Relaxed structures: TaNb14Mo

One point defect at a time was put into TaNb14Mo: Nb vacancy (site 1 of 5); Nb vacancy (site 2 of 5). The perfect cell has 32 atoms. Its lattice was held, and the atoms relaxed.

TaNb14Mo (P4/mmm), relaxed in r2SCAN+SOC:
{"group": "P4/mmm", "cell": {"a": 6.585, "c": 6.58}, "sites": [["Mo", "1c", 0.5, 0.5, 0], ["Nb", "1b", 0, 0, 0.5], ["Nb", "1d", 0.5, 0.5, 0.5], ["Nb", "2e", 0, 0.5, 0.5], ["Nb", "2f", 0, 0.5, 0], ["Nb", "8r", 0.2529, 0.2529, 0.2475], ["Ta", "1a", 0, 0, 0]]}

A neutral Nb vacancy (site 1 of 5) in TaNb14Mo (P4/mmm), 32-atom cell, relaxed in r2SCAN:
{"group": "I4/mmm", "cell": {"a": 9.31, "c": 13.157}, "sites": [["Mo", "4d", 0, 0.5, 0.25], ["Nb", "2a", 0, 0, 0], ["Nb", "4c", 0, 0.5, 0], ["Nb", "8f", 0.25, 0.25, 0.25], ["Nb", "8h", 0.2453, 0.2453, 0], ["Nb", "16n", 0, 0.2393, 0.3788], ["Nb", "16n", 0, 0.2598, 0.1283], ["Ta", "4e", 0, 0, 0.2407]]}

A neutral Nb vacancy (site 1 of 5) in TaNb14Mo (P4/mmm), 32-atom cell, relaxed in PBEsol:
{"group": "I4/mmm", "cell": {"a": 9.226, "c": 13.036}, "sites": [["Mo", "4d", 0, 0.5, 0.25], ["Nb", "2a", 0, 0, 0], ["Nb", "4c", 0, 0.5, 0], ["Nb", "8f", 0.25, 0.25, 0.25], ["Nb", "8h", 0.245, 0.245, 0], ["Nb", "16n", 0, 0.241, 0.3788], ["Nb", "16n", 0, 0.2586, 0.1283], ["Ta", "4e", 0, 0, 0.2424]]}

A neutral Nb vacancy (site 2 of 5) in TaNb14Mo (P4/mmm), 32-atom cell, relaxed in r2SCAN:
{"group": "I4/mmm", "cell": {"a": 9.31, "c": 13.157}, "sites": [["Mo", "4e", 0, 0, 0.2476], ["Nb", "2a", 0, 0, 0], ["Nb", "4c", 0, 0.5, 0], ["Nb", "8f", 0.25, 0.25, 0.25], ["Nb", "8h", 0.2439, 0.2439, 0], ["Nb", "16n", 0, 0.2369, 0.3793], ["Nb", "16n", 0, 0.2521, 0.1289], ["Ta", "4d", 0, 0.5, 0.25]]}

A neutral Nb vacancy (site 2 of 5) in TaNb14Mo (P4/mmm), 32-atom cell, relaxed in PBEsol:
{"group": "I4/mmm", "cell": {"a": 9.226, "c": 13.036}, "sites": [["Mo", "4e", 0, 0, 0.2471], ["Nb", "2a", 0, 0, 0], ["Nb", "4c", 0, 0.5, 0], ["Nb", "8f", 0.25, 0.25, 0.25], ["Nb", "8h", 0.2446, 0.2446, 0], ["Nb", "16n", 0, 0.2376, 0.3789], ["Nb", "16n", 0, 0.2521, 0.1283], ["Ta", "4d", 0, 0.5, 0.25]]}

A neutral Nb vacancy (site 2 of 5) in TaNb14Mo (P4/mmm), 32-atom cell, relaxed in r2SCAN+SOC:
{"group": "I4/mmm", "cell": {"a": 9.312, "c": 13.16}, "sites": [["Mo", "4e", 0, 0, 0.2476], ["Nb", "2a", 0, 0, 0], ["Nb", "4c", 0, 0.5, 0], ["Nb", "8f", 0.25, 0.25, 0.25], ["Nb", "8h", 0.2439, 0.2439, 0], ["Nb", "16n", 0, 0.237, 0.3792], ["Nb", "16n", 0, 0.252, 0.1289], ["Ta", "4d", 0, 0.5, 0.25]]}
